Relaxed structures: MgNiIn5

In MgNiIn5, one Mg atom in 4 was replaced by Ca or Ag. All runs used one cell of 28 atoms, in which the atoms and the lattice relaxed.

MgNiIn5 (P4/mmm), relaxed in r2SCAN (our DFT code):
{"group": "P4/mmm", "cell": {"a": 4.507, "c": 7.59}, "sites": [["In", "1c", 0.5, 0.5, 0], ["In", "4i", 0, 0.5, 0.302], ["Mg", "1a", 0, 0, 0], ["Ni", "1b", 0, 0, 0.5]]}

MgNiIn5 (P4/mmm), relaxed in PBEsol (our DFT code):
{"group": "P4/mmm", "cell": {"a": 4.48, "c": 7.572}, "sites": [["In", "1c", 0.5, 0.5, 0], ["In", "4i", 0, 0.5, 0.3023], ["Mg", "1a", 0, 0, 0], ["Ni", "1b", 0, 0, 0.5]]}

MgNiIn5 (P4/mmm), relaxed in r2SCAN+SOC (our DFT code):
{"group": "P4/mmm", "cell": {"a": 4.504, "c": 7.587}, "sites": [["In", "1c", 0.5, 0.5, 0], ["In", "4i", 0, 0.5, 0.302], ["Mg", "1a", 0, 0, 0], ["Ni", "1b", 0, 0, 0.5]]}

MgNiIn5 (P4/mmm), relaxed in HSE06 (our DFT code):
{"group": "P4/mmm", "cell": {"a": 4.523, "c": 7.614}, "sites": [["In", "1c", 0.5, 0.5, 0], ["In", "4i", 0, 0.5, 0.3024], ["Mg", "1a", 0, 0, 0], ["Ni", "1b", 0, 0, 0.5]]}

MgNiIn5 (P4/mmm), relaxed in WC (SIESTA):
{"group": "P4/mmm", "cell": {"a": 4.487, "c": 7.655}, "sites": [["In", "1c", 0.5, 0.5, 0], ["In", "4i", 0, 0.5, 0.3031], ["Mg", "1a", 0, 0, 0], ["Ni", "1b", 0, 0, 0.5]]}

Ca substituting for Mg in MgNiIn5 (P4/mmm), 1 in 4, relaxed in r2SCAN (our DFT code):
{"group": "I4/mmm", "cell": {"a": 9.059, "c": 15.145}, "sites": [["Ca", "2a", 0, 0, 0], ["In", "8h", 0.243, 0.243, 0.5], ["In", "16n", 0, 0.2454, 0.3463], ["In", "16n", 0, 0.2559, 0.1496], ["Mg", "2b", 0, 0, 0.5], ["Mg", "4c", 0, 0.5, 0], ["Ni", "4d", 0, 0.5, 0.25], ["Ni", "4e", 0, 0, 0.2395]]}

Ca substituting for Mg in MgNiIn5 (P4/mmm), 1 in 4, relaxed in PBEsol (our DFT code):
{"group": "I4/mmm", "cell": {"a": 8.999, "c": 15.096}, "sites": [["Ca", "2a", 0, 0, 0], ["In", "8h", 0.2435, 0.2435, 0.5], ["In", "16n", 0, 0.246, 0.346], ["In", "16n", 0, 0.2554, 0.1495], ["Mg", "2b", 0, 0, 0.5], ["Mg", "4c", 0, 0.5, 0], ["Ni", "4d", 0, 0.5, 0.25], ["Ni", "4e", 0, 0, 0.2404]]}

Ca substituting for Mg in MgNiIn5 (P4/mmm), 1 in 4, relaxed in r2SCAN+SOC (our DFT code):
{"group": "I4/mmm", "cell": {"a": 9.053, "c": 15.141}, "sites": [["Ca", "2a", 0, 0, 0], ["In", "8h", 0.2429, 0.2429, 0.5], ["In", "16n", 0, 0.2453, 0.3463], ["In", "16n", 0, 0.2559, 0.1496], ["Mg", "2b", 0, 0, 0.5], ["Mg", "4c", 0, 0.5, 0], ["Ni", "4d", 0, 0.5, 0.25], ["Ni", "4e", 0, 0, 0.2394]]}

Ca substituting for Mg in MgNiIn5 (P4/mmm), 1 in 4, relaxed in HSE06 (our DFT code):
{"group": "I4/mmm", "cell": {"a": 9.096, "c": 15.165}, "sites": [["Ca", "2a", 0, 0, 0], ["In", "8h", 0.2433, 0.2433, 0.5], ["In", "16n", 0, 0.2457, 0.3463], ["In", "16n", 0, 0.2557, 0.1499], ["Mg", "2b", 0, 0, 0.5], ["Mg", "4c", 0, 0.5, 0], ["Ni", "4d", 0, 0.5, 0.25], ["Ni", "4e", 0, 0, 0.24]]}

Ca substituting for Mg in MgNiIn5 (P4/mmm), 1 in 4, relaxed in WC (SIESTA):
{"group": "I4/mmm", "cell": {"a": 9.012, "c": 15.253}, "sites": [["Ca", "2a", 0, 0, 0], ["In", "8h", 0.2426, 0.2426, 0.5], ["In", "16n", 0, 0.2446, 0.3448], ["In", "16n", 0, 0.2565, 0.1489], ["Mg", "2b", 0, 0, 0.5], ["Mg", "4c", 0, 0.5, 0], ["Ni", "4d", 0, 0.5, 0.25], ["Ni", "4e", 0, 0, 0.237]]}

Ag substituting for Mg in MgNiIn5 (P4/mmm), 1 in 4, relaxed in r2SCAN (our DFT code):
{"group": "I4/mmm", "cell": {"a": 8.939, "c": 15.361}, "sites": [["Ag", "2a", 0, 0, 0], ["In", "8h", 0.2429, 0.2429, 0], ["In", "16n", 0, 0.2457, 0.1545], ["In", "16n", 0, 0.2538, 0.3518], ["Mg", "2b", 0, 0, 0.5], ["Mg", "4c", 0, 0.5, 0], ["Ni", "4d", 0, 0.5, 0.25], ["Ni", "4e", 0, 0, 0.2585]]}

Ag substituting for Mg in MgNiIn5 (P4/mmm), 1 in 4, relaxed in PBEsol (our DFT code):
{"group": "I4/mmm", "cell": {"a": 8.807, "c": 15.608}, "sites": [["Ag", "2a", 0, 0, 0], ["In", "8h", 0.2401, 0.2401, 0], ["In", "16n", 0, 0.2449, 0.1565], ["In", "16n", 0, 0.2548, 0.3517], ["Mg", "2b", 0, 0, 0.5], ["Mg", "4c", 0, 0.5, 0], ["Ni", "4d", 0, 0.5, 0.25], ["Ni", "4e", 0, 0, 0.2604]]}

Ag substituting for Mg in MgNiIn5 (P4/mmm), 1 in 4, relaxed in r2SCAN+SOC (our DFT code):
{"group": "I4/mmm", "cell": {"a": 8.942, "c": 15.33}, "sites": [["Ag", "2a", 0, 0, 0], ["In", "8h", 0.2431, 0.2431, 0], ["In", "16n", 0, 0.2458, 0.1542], ["In", "16n", 0, 0.2536, 0.3517], ["Mg", "2b", 0, 0, 0.5], ["Mg", "4c", 0, 0.5, 0], ["Ni", "4d", 0, 0.5, 0.25], ["Ni", "4e", 0, 0, 0.2581]]}

Ag substituting for Mg in MgNiIn5 (P4/mmm), 1 in 4, relaxed in HSE06 (our DFT code):
{"group": "I4/mmm", "cell": {"a": 8.914, "c": 15.626}, "sites": [["Ag", "2a", 0, 0, 0], ["In", "8h", 0.2429, 0.2429, 0], ["In", "16n", 0, 0.2456, 0.1557], ["In", "16n", 0, 0.254, 0.3508], ["Mg", "2b", 0, 0, 0.5], ["Mg", "4c", 0, 0.5, 0], ["Ni", "4d", 0, 0.5, 0.25], ["Ni", "4e", 0, 0, 0.2587]]}

Ag substituting for Mg in MgNiIn5 (P4/mmm), 1 in 4, relaxed in WC (SIESTA):
{"group": "I4/mmm", "cell": {"a": 8.93, "c": 15.37}, "sites": [["Ag", "2a", 0, 0, 0], ["In", "8h", 0.2402, 0.2402, 0], ["In", "16n", 0, 0.2444, 0.1557], ["In", "16n", 0, 0.2551, 0.3527], ["Mg", "2b", 0, 0, 0.5], ["Mg", "4c", 0, 0.5, 0], ["Ni", "4d", 0, 0.5, 0.25], ["Ni", "4e", 0, 0, 0.2621]]}
